Relaxed structures from a DFT study of interstitial Pt in ZrO2 (P21/c)

They can include metastable forms and reference structures, such as a clean host or a free molecule. Learned potentials proposed many of the starting structures, and made any amorphous part.

A periodic cell (O96PtZr48, charge +1, atomic moments summing to 0.9 μB), relaxed in r2SCAN:
145
Lattice="-4.2916 10.4506 -5.2504 -4.2916 -10.4506 -5.2504 -6.8758 0 10.5295" pbc="T T T"
Zr -7.936 0.167 -8.812
O -8.862 -1.35 -7.698
O -6.932 -4.341 -7.058
O -6.997 0.84 -7.015
Zr -10.433 -0.217 -6.704
Zr -8.114 -2.834 -6.322
Zr -8.125 2.42 -6.334
O -6.375 3.48 -6.073
O -6.399 -1.733 -6.028
O -4.537 -3.95 -5.366
O -9.684 1.268 -5.351
O -4.543 1.27 -5.367
O -4.551 6.479 -5.352
O -4.591 -9.181 -5.318
O -9.222 -1.271 -5.128
O -4.176 9.137 -5.08
O -7.371 -3.479 -4.409
O -7.348 1.772 -4.424
O -7.405 6.95 -4.426
Zr -5.659 -7.602 -4.146
Zr -10.779 -2.428 -4.148
Zr -5.619 -2.404 -4.141
Zr -5.611 2.845 -4.142
Zr -5.7 8.026 -4.126
Zr -8.472 0.216 -3.776
Zr -8.555 -5.009 -3.705
Zr -3.387 -5.002 -3.723
Zr -3.396 0.216 -3.717
Zr -8.565 5.427 -3.703
Zr -3.392 5.45 -3.728
O -6.819 -6.08 -3.437
O -11.919 -0.862 -3.449
O -6.768 -0.854 -3.448
O -6.814 4.358 -3.435
O -10.048 1.336 -2.78
O -5.076 -9.072 -2.677
O -10.136 -3.887 -2.707
O -4.974 -3.89 -2.733
O -4.965 1.351 -2.731
O -4.967 6.572 -2.725
O -9.541 -1.387 -2.552
O -4.482 -6.566 -2.515
O -4.479 -1.351 -2.508
O -9.652 3.871 -2.496
O -4.48 3.89 -2.508
O -12.8 1.021 -1.912
O -7.798 -4.376 -1.784
O -2.65 -4.364 -1.801
O -7.787 0.849 -1.798
O -2.648 0.872 -1.793
O -7.803 6.09 -1.79
Zr -10.978 -0.187 -1.672
Zr -6.061 -5.448 -1.515
Zr -6.051 -0.222 -1.507
Zr -6.053 5.018 -1.521
Zr -8.954 -2.854 -1.076
Zr -3.849 -2.842 -1.1
Zr -8.918 2.418 -1.097
Zr -3.834 2.398 -1.092
Zr -9.005 7.603 -1.083
O -12.354 -1.768 -0.859
O -7.249 -6.974 -0.81
O -7.227 -1.762 -0.813
O -2.135 -1.756 -0.818
O -7.215 3.496 -0.795
O -2.098 3.491 -0.817
O -7.268 8.678 -0.802
O -10.556 -3.962 -0.08
O -5.423 -3.97 -0.098
O -10.438 1.302 -0.146
O -5.405 1.269 -0.102
O -10.571 6.494 -0.083
O -5.403 6.494 -0.096
O -10.08 -6.501 0.145
O -4.922 -6.5 0.124
O -10.029 -1.275 0.09
O -4.921 -1.272 0.13
Pt -12.863 0.076 0.068
O -10.064 3.972 0.133
O -4.905 3.967 0.126
O -8.215 -8.728 0.801
O -13.365 -3.484 0.823
O -8.225 -3.494 0.844
O -8.193 1.755 0.847
O -3.097 1.759 0.84
O -8.236 6.964 0.842
O -13.483 1.853 0.975
Zr -6.502 -7.622 1.099
Zr -11.609 -2.438 1.123
Zr -6.489 -2.401 1.121
Zr -6.479 2.842 1.13
Zr -11.619 2.858 1.138
Zr -9.391 0.226 1.518
Zr -4.272 0.22 1.534
Zr -9.402 -5.019 1.551
Zr -9.41 5.449 1.55
O -7.687 -6.116 1.838
O -7.676 -0.873 1.819
O -2.538 -0.854 1.824
O -12.806 4.38 1.827
O -7.677 4.364 1.833
O -12.97 -1.021 1.969
O -10.98 -3.882 2.535
O -5.845 -3.894 2.536
O -11.008 1.328 2.509
O -5.847 1.348 2.536
O -10.99 6.584 2.55
O -10.529 -1.34 2.733
O -10.511 -6.569 2.773
O -5.361 -1.352 2.76
O -10.499 3.873 2.761
O -5.355 3.887 2.763
O -10.483 9.128 2.801
O -8.667 -4.366 3.476
O -8.673 0.861 3.458
O -3.555 0.853 3.474
O -8.672 6.097 3.477
Zr -6.93 -0.218 3.746
Zr -6.931 -5.453 3.757
Zr -12.091 -5.432 3.758
Zr -12.087 -0.223 3.776
Zr -12.082 5.006 3.76
Zr -6.938 5.005 3.753
Zr -9.884 -8.007 4.19
Zr -9.836 -2.825 4.174
Zr -9.839 2.386 4.174
Zr -4.708 2.4 4.168
Zr -9.875 7.604 4.18
O -8.124 -6.973 4.488
O -8.109 -1.739 4.456
O -8.107 3.469 4.459
O -6.274 1.263 5.176
O -10.941 -6.482 5.384
O -10.929 -1.264 5.383
O -5.782 -1.271 5.396
O -10.921 3.957 5.391
O -9.096 -3.466 6.1
O -9.091 1.737 6.1
Zr -7.361 -2.386 6.386
Zr -7.365 2.823 6.385
Zr -5.117 0.221 6.787
O -8.529 -0.862 7.099
O -8.533 4.362 7.083
O -6.667 1.34 7.826
Zr -7.81 -0.228 9.041

A periodic cell (O96PtZr48, charge +3, atomic moments summing to 0.9 μB), relaxed in r2SCAN:
145
Lattice="-4.2916 10.4506 -5.2504 -4.2916 -10.4506 -5.2504 -6.8758 0 10.5295" pbc="T T T"
Zr -8.028 0.19 -8.819
O -8.853 -1.335 -7.703
O -6.931 -4.341 -7.066
O -6.983 0.855 -7.086
Zr -10.445 -0.215 -6.688
Zr -8.11 -2.826 -6.329
Zr -8.121 2.43 -6.333
O -6.371 -1.726 -6.117
O -6.37 3.476 -6.074
O -4.528 -3.957 -5.373
O -4.533 1.265 -5.38
O -4.545 6.474 -5.355
O -4.568 -9.17 -5.311
O -9.674 1.268 -5.348
O -9.216 -1.27 -5.134
O -4.167 9.152 -5.084
O -7.358 -3.465 -4.429
O -7.325 1.76 -4.449
O -7.4 6.952 -4.433
Zr -5.602 -2.405 -4.16
Zr -5.687 -7.587 -4.149
Zr -10.769 -2.432 -4.149
Zr -5.601 2.853 -4.142
Zr -5.709 8.023 -4.128
Zr -8.444 0.213 -3.794
Zr -8.548 -5.003 -3.716
Zr -3.384 -5.005 -3.723
Zr -3.387 0.216 -3.721
Zr -8.555 5.423 -3.708
Zr -3.388 5.448 -3.729
O -6.742 -0.849 -3.478
O -6.812 -6.067 -3.443
O -11.907 -0.857 -3.396
O -6.806 4.354 -3.436
O -10.037 1.332 -2.78
O -5.101 -9.051 -2.668
O -10.123 -3.888 -2.707
O -4.966 -3.886 -2.743
O -4.953 1.355 -2.738
O -4.959 6.583 -2.728
O -9.497 -1.401 -2.564
O -4.474 -6.565 -2.525
O -4.464 -1.351 -2.517
O -9.639 3.865 -2.503
O -4.467 3.9 -2.515
O -7.787 -4.387 -1.789
O -2.639 -4.37 -1.815
O -7.786 0.837 -1.806
O -2.634 0.88 -1.799
O -7.792 6.095 -1.795
Zr -10.863 -0.192 -1.663
O -12.817 0.889 -1.71
Zr -6.05 -5.451 -1.516
Zr -6.034 -0.221 -1.516
Zr -6.043 5.025 -1.523
Zr -8.911 -2.866 -1.083
Zr -3.844 -2.844 -1.111
Zr -8.889 2.425 -1.104
Zr -3.837 2.401 -1.099
Zr -8.997 7.596 -1.089
O -7.241 -6.988 -0.802
O -7.207 -1.763 -0.821
O -2.118 -1.764 -0.827
O -12.391 -1.699 -0.843
O -7.199 3.496 -0.799
O -2.09 3.49 -0.824
O -7.274 8.689 -0.782
O -10.548 -3.953 -0.083
O -5.413 -3.973 -0.104
O -10.431 1.296 -0.147
O -5.401 1.269 -0.106
O -10.559 6.493 -0.085
O -5.398 6.5 -0.096
Pt -12.883 0 0.024
O -10.07 -6.495 0.141
O -4.909 -6.503 0.115
O -10.029 -1.283 0.079
O -4.905 -1.272 0.125
O -10.052 3.975 0.124
O -4.893 3.97 0.122
O -8.216 -3.493 0.841
O -13.353 -3.444 0.835
O -8.188 1.762 0.846
O -3.099 1.76 0.839
O -8.228 6.972 0.843
O -8.227 -8.727 0.885
O -13.375 1.698 0.891
Zr -6.488 -7.627 1.098
Zr -11.546 -2.51 1.125
Zr -6.469 -2.404 1.117
Zr -6.462 2.842 1.13
Zr -11.559 2.874 1.128
Zr -9.369 -5.031 1.547
Zr -9.363 0.228 1.519
Zr -4.272 0.219 1.535
Zr -9.39 5.46 1.548
O -7.667 -6.112 1.834
O -12.949 -0.89 1.758
O -7.671 -0.881 1.816
O -2.521 -0.84 1.826
O -12.823 4.317 1.818
O -7.667 4.368 1.834
O -10.959 -3.896 2.536
O -5.839 -3.902 2.533
O -10.999 1.333 2.496
O -5.843 1.348 2.536
O -10.994 6.569 2.546
O -10.572 -1.348 2.717
O -10.514 -6.557 2.761
O -5.354 -1.357 2.756
O -10.48 3.88 2.752
O -5.341 3.884 2.761
O -10.475 9.116 2.802
O -8.658 -4.378 3.479
O -3.565 0.847 3.497
O -8.672 0.852 3.454
O -8.651 6.132 3.479
Zr -6.918 -5.45 3.747
Zr -6.92 -0.218 3.74
Zr -12.084 4.989 3.749
Zr -6.923 5.003 3.741
Zr -12.104 -5.422 3.75
Zr -12.063 -0.181 3.776
Zr -9.927 -7.942 4.173
Zr -9.824 -2.827 4.177
Zr -9.821 2.394 4.17
Zr -4.705 2.403 4.179
Zr -9.915 7.575 4.17
O -8.121 -7.008 4.463
O -8.101 -1.744 4.453
O -8.094 3.47 4.452
O -6.265 1.257 5.177
O -10.926 -6.499 5.38
O -10.918 -1.259 5.371
O -5.774 -1.267 5.398
O -10.914 3.956 5.383
O -9.089 -3.472 6.096
O -9.082 1.742 6.095
Zr -7.362 -2.396 6.378
Zr -7.358 2.824 6.371
Zr -5.119 0.179 6.772
O -8.511 -0.854 7.094
O -8.525 4.375 7.068
O -6.61 1.347 7.831
Zr -7.819 -0.23 9.029

A periodic cell (O48PtZr24, charge +3, atomic moments summing to 0.9 μB), relaxed in r2SCAN:
73
Lattice="6.0144 -5.2253 -5.2696 6.0144 5.2253 -5.2696 3.4302 0 10.5104" pbc="T T T"
O 8.528 0.841 -7.107
Zr 10.287 -0.211 -6.805
Zr 7.42 2.426 -6.392
Zr 7.395 -2.818 -6.346
O 9.136 -1.769 -6.127
O 10.925 1.283 -5.415
O 6.308 -1.27 -5.234
O 11.444 -1.253 -5.186
O 6.27 3.956 -5.167
O 8.063 1.79 -4.482
O 8.119 -3.455 -4.442
Zr 4.782 -2.477 -4.174
Zr 9.861 -2.377 -4.195
Zr 9.847 2.836 -4.206
Zr 4.761 2.877 -4.147
Zr 6.942 0.213 -3.759
Zr 12.082 0.242 -3.795
O 8.673 -0.834 -3.51
O 5.372 -3.885 -2.754
O 5.322 1.348 -2.772
O 10.484 1.373 -2.796
O 5.796 -1.329 -2.586
O 10.984 -1.31 -2.578
O 5.871 3.886 -2.538
O 7.686 -4.359 -1.824
O 2.474 0.832 -1.798
O 7.648 0.87 -1.838
O 12.787 0.883 -1.832
Zr 9.392 -0.179 -1.583
Zr 4.282 -0.169 -1.537
Zr 14.479 -0.212 -1.508
Zr 6.495 -2.82 -1.141
Zr 6.504 2.419 -1.128
O 3.11 -1.75 -0.903
O 8.237 -1.738 -0.891
O 8.28 3.467 -0.855
O 10.087 1.299 -0.167
O 4.93 1.274 -0.132
O 10.573 -1.237 0.021
O 5.408 -1.246 0.069
O 12.45 1.793 0.742
O 7.222 -3.432 0.788
O 7.232 1.773 0.833
Zr 8.966 -2.381 1.007
Zr 8.938 2.836 1.055
Zr 11.325 0.247 1.412
Zr 0.951 0.211 1.522
Zr 6.055 0.199 1.473
O 7.864 -0.811 1.736
O 13.015 -0.844 1.739
O 2.694 -0.841 1.775
O 7.821 4.41 1.777
O 9.727 1.364 2.428
O 4.548 1.361 2.52
O 9.522 -3.814 2.569
O 10.265 -1.386 2.602
O 5.018 -1.318 2.713
O 10.059 3.892 2.749
O 6.932 0.916 3.429
Zr 8.858 -0.204 3.466
Zr 3.398 -0.186 3.701
Zr 5.579 -2.843 4.09
Zr 5.564 2.511 4.109
O 7.417 -1.699 4.35
O 7.336 3.47 4.441
O 9.162 1.242 5.099
O 9.214 -3.956 5.156
Pt 6.908 0.027 5.225
O 4.042 1.299 5.167
O 4.587 -1.217 5.353
O 6.356 1.739 6.109
O 6.848 -0.874 7.013
Zr 4.914 0.231 6.968

A periodic cell (O48PtZr24, charge +4, net moment 2 μB), relaxed in HSE06:
73
Lattice="6.0144 -5.2253 -5.2696 6.0144 5.2253 -5.2696 3.4302 0 10.5104" pbc="T T T"
O 8.487 0.876 -7.072
Zr 10.156 -0.238 -6.736
O 9.029 -1.781 -6.043
O 10.939 1.245 -5.343
O 6.262 -1.246 -5.208
O 6.33 4.021 -5.156
O 11.395 -1.295 -5.149
O 8.171 1.78 -4.507
O 8.107 -3.57 -4.417
Zr 9.956 2.693 -4.157
Zr 9.919 -2.362 -4.126
Zr 7.043 0.237 -3.814
Zr 12.128 0.183 -3.732
Zr 6.589 -5.004 -3.529
O 8.713 -0.878 -3.479
O 5.436 1.342 -2.801
O 5.219 -3.831 -2.654
O 10.541 1.317 -2.748
O 5.967 -1.396 -2.627
O 11.01 -1.355 -2.515
O 5.75 3.882 -2.48
O 7.646 -4.383 -1.855
Zr 4.598 -0.223 -1.753
O 7.676 0.845 -1.849
O 12.857 0.879 -1.839
O 2.612 0.864 -1.73
Zr 14.559 -0.194 -1.564
Zr 9.414 -0.227 -1.523
Zr 6.538 -2.84 -1.062
Zr 6.563 2.411 -1.109
O 3.079 -1.657 -0.865
O 8.242 3.489 -0.89
O 8.254 -1.764 -0.825
O 4.856 1.202 -0.125
O 10.072 1.27 -0.143
O 5.426 -1.309 0.047
Pt 2.585 -0.001 -0.006
O 10.559 -1.271 0.103
O 7.272 -3.511 0.797
O 7.202 1.754 0.772
O 12.377 1.763 0.785
Zr 8.981 -2.389 1.08
Zr 8.972 2.814 1.067
Zr 6.072 0.192 1.524
Zr 11.216 0.226 1.483
O 2.56 -0.866 1.718
O 7.774 -0.881 1.799
O 12.955 -0.847 1.808
O 7.83 4.344 1.809
O 9.717 -3.873 2.526
O 4.467 1.334 2.506
O 9.621 1.354 2.475
O 4.899 -1.353 2.703
O 10.09 -1.318 2.707
O 10.149 3.89 2.723
O 6.786 0.879 3.42
Zr 3.426 -0.173 3.745
Zr 8.502 -0.184 3.692
Zr 5.635 -2.837 4.149
Zr 10.675 -2.694 4.117
Zr 10.712 2.361 4.086
Zr 5.645 2.41 4.163
O 7.344 -1.716 4.432
O 7.414 3.47 4.457
O 4.078 1.257 5.142
O 9.236 1.293 5.108
O 9.19 -3.918 5.183
O 4.523 -1.258 5.357
O 6.374 1.736 6.119
Zr 8.079 -2.386 6.292
Zr 8.053 2.812 6.338
Zr 5.176 0.172 6.754
O 6.97 -0.843 7.084

A periodic cell (O48PtZr24, charge +3, net moment 1 μB), relaxed in HSE06:
73
Lattice="6.0144 -5.2253 -5.2696 6.0144 5.2253 -5.2696 3.4302 0 10.5104" pbc="T T T"
O 8.488 0.881 -7.063
Zr 10.166 -0.228 -6.737
O 9.039 -1.778 -6.054
O 10.938 1.268 -5.355
O 6.263 -1.269 -5.196
O 11.405 -1.261 -5.145
O 6.141 3.938 -5.103
O 8.161 1.777 -4.496
O 8.109 -3.55 -4.422
Zr 9.923 -2.368 -4.157
Zr 9.951 2.718 -4.171
Zr 7.034 0.227 -3.813
Zr 12.127 0.193 -3.732
Zr 6.585 -5.039 -3.58
O 8.714 -0.881 -3.488
O 5.443 1.34 -2.817
O 10.539 1.323 -2.758
O 5.226 -3.84 -2.674
O 5.96 -1.387 -2.608
O 10.999 -1.358 -2.524
O 5.743 3.883 -2.464
O 7.637 -4.391 -1.865
O 7.693 0.851 -1.858
O 12.85 0.883 -1.833
Zr 4.601 -0.189 -1.7
O 2.644 0.881 -1.72
Zr 9.419 -0.23 -1.532
Zr 14.533 -0.227 -1.532
Zr 6.542 -2.849 -1.085
Zr 6.577 2.414 -1.112
O 3.077 -1.675 -0.858
O 8.271 3.509 -0.863
O 8.254 -1.766 -0.833
O 5.045 1.286 -0.178
O 10.084 1.27 -0.147
O 5.437 -1.287 0.05
Pt 2.587 0 -0.005
O 10.547 -1.272 0.107
O 7.268 -3.505 0.794
O 7.29 1.756 0.789
O 12.378 1.762 0.791
Zr 8.984 -2.396 1.083
Zr 8.996 2.831 1.079
Zr 6.098 0.225 1.492
Zr 11.212 0.228 1.492
O 2.527 -0.881 1.708
O 7.781 -0.884 1.792
O 12.936 -0.855 1.819
O 7.83 4.35 1.821
O 9.724 -3.877 2.534
O 4.473 1.328 2.469
O 9.633 1.357 2.483
O 4.892 -1.35 2.694
O 10.092 -1.325 2.718
O 10.143 3.895 2.761
O 6.787 0.874 3.407
Zr 3.414 -0.174 3.733
Zr 8.503 -0.194 3.692
Zr 5.632 -2.831 4.146
Zr 10.68 -2.719 4.131
Zr 5.62 2.393 4.15
Zr 10.708 2.367 4.117
O 7.347 -1.72 4.436
O 7.326 3.468 4.441
O 4.046 1.25 5.132
O 9.226 1.26 5.104
O 9.18 -3.94 5.179
O 4.556 -1.252 5.367
O 6.346 1.712 6.091
Zr 8.075 -2.378 6.313
Zr 8.039 2.809 6.341
Zr 5.188 0.173 6.766
O 6.979 -0.838 7.096

A periodic cell (O48PtZr24, charge +2), relaxed in HSE06:
73
Lattice="6.0144 -5.2253 -5.2696 6.0144 5.2253 -5.2696 3.4302 0 10.5104" pbc="T T T"
O 8.499 0.882 -7.072
Zr 10.183 -0.225 -6.74
Zr 7.279 -2.76 -6.37
Zr 7.304 2.377 -6.384
O 9.045 -1.757 -6.051
O 10.937 1.271 -5.357
O 6.262 -1.271 -5.194
O 11.405 -1.259 -5.142
O 6.137 3.929 -5.1
O 8.154 1.758 -4.496
O 8.072 -3.495 -4.408
Zr 9.896 -2.377 -4.164
Zr 9.923 2.76 -4.181
Zr 7.018 0.223 -3.809
Zr 12.112 0.203 -3.735
Zr 6.637 -5.044 -3.583
O 8.707 -0.876 -3.48
O 5.434 1.338 -2.819
O 10.53 1.334 -2.762
O 5.244 -3.846 -2.685
O 5.943 -1.384 -2.599
O 10.989 -1.359 -2.526
O 5.751 3.882 -2.464
O 7.694 0.856 -1.857
O 7.624 -4.394 -1.823
O 2.642 0.91 -1.781
O 12.84 0.875 -1.831
Zr 4.548 -0.189 -1.7
Zr 9.418 -0.227 -1.535
Zr 14.535 -0.229 -1.53
Zr 6.53 -2.84 -1.08
Zr 6.569 2.408 -1.112
O 3.108 -1.716 -0.863
O 8.252 -1.763 -0.833
O 8.268 3.502 -0.848
O 5.049 1.291 -0.18
O 10.083 1.27 -0.146
Pt 2.588 0.009 -0.002
O 5.444 -1.279 0.056
O 10.548 -1.271 0.106
O 7.261 -3.493 0.809
O 7.294 1.754 0.793
O 12.383 1.755 0.787
Zr 8.987 -2.397 1.086
Zr 8.998 2.835 1.085
Zr 6.096 0.227 1.489
Zr 11.213 0.226 1.495
O 2.534 -0.902 1.771
O 7.792 -0.874 1.787
O 12.933 -0.863 1.82
O 7.821 4.351 1.82
O 9.703 -3.882 2.53
O 4.474 1.329 2.47
O 9.643 1.357 2.485
O 4.914 -1.345 2.697
O 10.101 -1.335 2.723
O 10.14 3.895 2.761
O 6.796 0.875 3.405
Zr 3.403 -0.187 3.722
Zr 8.518 -0.204 3.693
Zr 5.63 -2.831 4.143
Zr 5.617 2.387 4.144
O 7.353 -1.731 4.421
O 7.32 3.472 4.438
O 4.045 1.254 5.13
O 9.227 1.258 5.099
O 9.172 -3.95 5.171
O 4.556 -1.255 5.369
O 6.352 1.712 6.071
Zr 8.089 -2.388 6.307
Zr 8.046 2.812 6.341
Zr 5.197 0.184 6.778
O 6.987 -0.844 7.061

A periodic cell (O48PtZr24, charge +1, net moment 1 μB), relaxed in HSE06:
73
Lattice="6.0144 -5.2253 -5.2696 6.0144 5.2253 -5.2696 3.4302 0 10.5104" pbc="T T T"
O 8.508 0.876 -7.088
Zr 10.196 -0.223 -6.741
Zr 7.312 -2.791 -6.373
Zr 7.328 2.382 -6.386
O 9.05 -1.738 -6.04
O 10.937 1.269 -5.362
O 6.26 -1.266 -5.196
O 11.4 -1.258 -5.133
O 6.135 3.917 -5.096
O 8.153 1.734 -4.514
O 8.029 -3.409 -4.365
Zr 9.87 -2.376 -4.159
Zr 9.892 2.793 -4.176
Zr 7.006 0.222 -3.813
Zr 12.102 0.21 -3.735
Zr 6.696 -5.065 -3.57
O 8.705 -0.857 -3.466
O 5.436 1.334 -2.831
O 10.528 1.345 -2.762
O 5.263 -3.861 -2.693
O 5.924 -1.377 -2.595
O 10.978 -1.353 -2.526
O 5.748 3.878 -2.456
O 2.674 1.033 -1.964
O 7.705 0.883 -1.861
O 7.641 -4.381 -1.808
O 12.835 0.877 -1.832
Zr 4.486 -0.182 -1.722
Zr 9.415 -0.22 -1.535
Zr 14.539 -0.226 -1.526
Zr 6.515 -2.837 -1.084
Zr 6.566 2.406 -1.104
O 3.12 -1.748 -0.873
O 8.24 -1.749 -0.831
O 8.235 3.524 -0.761
O 5.05 1.294 -0.188
O 10.086 1.27 -0.145
Pt 2.61 0.052 0.028
O 5.44 -1.28 0.062
O 10.545 -1.273 0.105
O 7.258 -3.494 0.806
O 7.296 1.736 0.797
O 12.397 1.739 0.782
Zr 8.984 -2.399 1.084
Zr 8.993 2.842 1.103
Zr 6.09 0.221 1.483
Zr 11.217 0.22 1.494
O 7.797 -0.879 1.785
O 12.922 -0.89 1.822
O 7.806 4.344 1.838
O 2.505 -1.043 1.956
O 9.676 -3.89 2.521
O 4.476 1.325 2.469
O 9.653 1.351 2.485
O 4.944 -1.337 2.707
O 10.105 -1.346 2.722
O 10.138 3.9 2.763
O 6.809 0.878 3.387
Zr 3.398 -0.227 3.736
Zr 8.529 -0.211 3.69
Zr 5.634 -2.83 4.143
Zr 5.62 2.378 4.125
O 7.359 -1.735 4.419
O 7.316 3.486 4.433
O 4.049 1.263 5.133
O 9.23 1.258 5.089
O 9.174 -3.954 5.16
O 4.552 -1.267 5.368
O 6.383 1.687 5.987
Zr 8.109 -2.401 6.304
Zr 8.047 2.809 6.332
Zr 5.202 0.22 6.768
O 6.969 -0.869 7.042

A periodic cell (O48PtZr24), relaxed in HSE06:
73
Lattice="6.0144 -5.2253 -5.2696 6.0144 5.2253 -5.2696 3.4302 0 10.5104" pbc="T T T"
O 8.559 0.87 -7.111
Zr 10.304 -0.296 -6.904
Zr 7.382 -2.854 -6.391
Zr 7.358 2.405 -6.367
O 9.216 -1.954 -6.28
O 10.885 1.247 -5.393
O 11.607 -1.353 -5.231
O 6.253 3.989 -5.191
O 6.254 -1.279 -5.142
O 8.149 -3.506 -4.523
Pt 9.344 0.234 -4.465
Zr 9.916 -2.426 -4.265
O 7.915 1.987 -4.327
Zr 6.785 0.198 -3.685
Zr 12.084 0.181 -3.717
O 8.455 -1.126 -3.349
O 5.376 -3.888 -2.761
O 5.313 1.343 -2.729
O 10.604 1.478 -2.669
O 5.876 3.857 -2.595
O 5.788 -1.347 -2.483
O 10.979 -1.328 -2.498
O 7.705 0.834 -1.856
O 7.685 -4.321 -1.839
O 2.478 0.776 -1.812
O 12.863 0.86 -1.828
Zr 14.577 -0.218 -1.56
Zr 4.229 -0.23 -1.508
Zr 9.419 -0.244 -1.502
Zr 6.502 -2.837 -1.086
Zr 6.542 2.392 -1.132
O 8.294 3.458 -0.87
O 3.092 -1.774 -0.791
O 8.201 -1.726 -0.775
O 4.97 1.233 -0.121
O 10.086 1.239 -0.109
O 5.394 -1.278 0.148
O 10.537 -1.285 0.113
O 7.237 -3.512 0.79
O 7.302 1.706 0.774
O 12.404 1.742 0.795
Zr 8.973 -2.406 1.102
Zr 8.995 2.818 1.084
Zr 3.82 -2.278 1.172
Zr 6.093 0.229 1.533
Zr 11.211 0.219 1.516
Zr 0.922 0.251 1.499
O 12.965 -0.862 1.733
O 7.798 -0.898 1.831
O 2.688 -0.761 1.807
O 7.806 4.331 1.804
O 9.654 -3.889 2.489
O 9.651 1.335 2.506
O 4.539 1.383 2.504
O 10.134 -1.35 2.736
O 10.132 3.858 2.726
O 4.975 -1.269 2.77
O 6.844 0.878 3.434
Zr 3.404 -0.179 3.743
Zr 8.562 -0.229 3.721
Zr 5.651 -2.811 4.174
Zr 5.65 2.389 4.154
O 7.381 -1.746 4.435
O 7.377 3.468 4.419
O 9.222 -3.948 5.125
O 4.07 1.271 5.139
O 9.2 1.254 5.128
O 4.551 -1.273 5.383
O 6.392 1.741 6.07
Zr 8.115 -2.413 6.345
Zr 8.136 2.83 6.314
Zr 5.222 0.202 6.775
O 6.953 -0.873 7.056

A periodic cell (O48PtZr24, charge +4), relaxed in HSE06:
73
Lattice="6.0144 -5.2253 -5.2696 6.0144 5.2253 -5.2696 3.4302 0 10.5104" pbc="T T T"
O 8.615 1.016 -7.246
Zr 10.328 -0.149 -7.127
Zr 7.345 -2.791 -6.36
Zr 7.379 2.402 -6.436
O 9.011 -1.332 -5.909
O 10.824 1.331 -5.568
O 6.237 -1.27 -5.116
O 6.293 3.947 -5.143
O 11.24 -1.131 -4.988
Pt 9.643 0.08 -4.584
O 8.21 -3.546 -4.538
O 8.254 1.486 -4.498
Zr 9.921 -2.632 -4.074
Zr 6.761 0.168 -3.683
Zr 12.313 0.192 -3.651
O 8.563 -1.03 -3.381
O 10.375 1.158 -3.059
O 5.445 -3.885 -2.837
O 5.347 1.323 -2.748
O 5.808 -1.338 -2.49
O 5.849 3.852 -2.535
O 10.93 -1.425 -2.446
O 7.748 -4.286 -1.88
O 7.717 0.888 -1.883
O 2.596 1.038 -1.859
O 12.822 0.895 -1.829
Zr 4.211 -0.19 -1.516
Zr 14.631 -0.232 -1.483
Zr 9.434 -0.282 -1.447
Zr 6.558 -2.828 -1.13
Zr 6.586 2.337 -1.14
O 8.2 -1.706 -0.776
O 2.992 -1.626 -0.702
O 8.166 3.565 -0.737
O 10.115 1.277 -0.197
O 4.958 1.335 -0.117
O 10.528 -1.284 0.144
O 5.397 -1.228 0.117
O 7.244 -3.514 0.76
O 7.296 1.704 0.759
O 12.45 1.71 0.765
Zr 9.014 -2.423 1.122
Zr 3.872 -2.235 1.093
Zr 9.019 2.816 1.086
Zr 0.982 0.216 1.492
Zr 6.183 0.192 1.536
Zr 11.194 0.233 1.477
O 12.902 -0.942 1.752
O 2.618 -0.941 1.903
O 7.816 -0.94 1.861
O 7.855 4.288 1.899
O 9.657 -3.885 2.524
O 4.558 1.225 2.538
O 9.657 1.336 2.475
O 4.964 -1.435 2.756
O 10.147 -1.329 2.756
O 10.153 3.882 2.752
O 6.894 0.897 3.399
Zr 8.586 -0.202 3.727
Zr 3.406 -0.236 3.78
Zr 5.725 -2.763 4.229
Zr 5.687 2.36 4.181
O 7.368 -1.677 4.502
O 7.382 3.507 4.46
O 9.28 -3.933 5.11
O 9.295 1.29 5.144
O 4.081 1.266 5.161
O 4.546 -1.276 5.39
O 6.452 1.672 6.018
Zr 8.139 2.8 6.305
Zr 8.105 -2.38 6.367
Zr 5.222 0.241 6.8
O 6.908 -0.906 7.149

A periodic cell (O48PtZr24, charge +4, net moment 2 μB), relaxed in DD-RSH-CAM:
73
Lattice="6.0144 -5.2253 -5.2696 6.0144 5.2253 -5.2696 3.4302 0 10.5104" pbc="T T T"
O 8.507 0.895 -7.103
Zr 10.154 -0.242 -6.736
O 9.008 -1.752 -6.017
O 10.952 1.247 -5.352
O 6.248 -1.249 -5.199
O 6.332 4.03 -5.15
O 11.382 -1.303 -5.138
O 8.193 1.751 -4.534
O 8.115 -3.581 -4.426
Zr 9.96 2.685 -4.152
Zr 9.91 -2.355 -4.123
Zr 7.047 0.24 -3.815
Zr 12.133 0.183 -3.733
Zr 6.6 -5.003 -3.522
O 8.693 -0.896 -3.448
O 5.44 1.334 -2.802
O 10.561 1.313 -2.757
O 5.231 -3.834 -2.663
O 5.954 -1.393 -2.617
O 10.994 -1.357 -2.503
O 5.747 3.89 -2.479
O 7.661 -4.364 -1.873
O 7.7 0.88 -1.88
O 12.877 0.904 -1.868
Zr 4.586 -0.223 -1.759
O 2.598 0.87 -1.736
Zr 14.557 -0.192 -1.565
Zr 9.412 -0.228 -1.521
Zr 6.54 -2.843 -1.057
Zr 6.569 2.412 -1.113
O 3.071 -1.646 -0.856
O 8.223 3.514 -0.866
O 8.232 -1.733 -0.795
O 10.087 1.273 -0.154
O 4.855 1.194 -0.131
Pt 2.586 -0.001 -0.006
O 5.414 -1.319 0.055
O 10.544 -1.274 0.113
O 7.215 1.724 0.739
O 7.293 -3.54 0.77
O 12.398 1.731 0.755
Zr 8.976 -2.386 1.084
Zr 8.967 2.815 1.067
Zr 6.073 0.191 1.525
Zr 11.219 0.227 1.481
O 2.574 -0.872 1.725
O 7.754 -0.905 1.828
O 12.931 -0.881 1.84
O 7.809 4.311 1.839
O 9.728 -3.875 2.513
O 4.483 1.332 2.497
O 9.637 1.356 2.463
O 4.888 -1.352 2.717
O 10.07 -1.314 2.716
O 10.133 3.892 2.732
O 6.807 0.912 3.391
Zr 3.426 -0.175 3.746
Zr 8.497 -0.185 3.693
Zr 5.64 -2.841 4.146
Zr 10.671 -2.686 4.112
Zr 10.72 2.353 4.082
Zr 5.649 2.409 4.162
O 7.323 -1.686 4.46
O 7.402 3.499 4.491
O 4.095 1.259 5.125
O 9.248 1.301 5.098
O 9.202 -3.908 5.175
O 4.507 -1.261 5.373
O 6.393 1.71 6.095
Zr 8.076 -2.384 6.287
Zr 8.047 2.812 6.342
Zr 5.176 0.174 6.753
O 6.955 -0.863 7.102
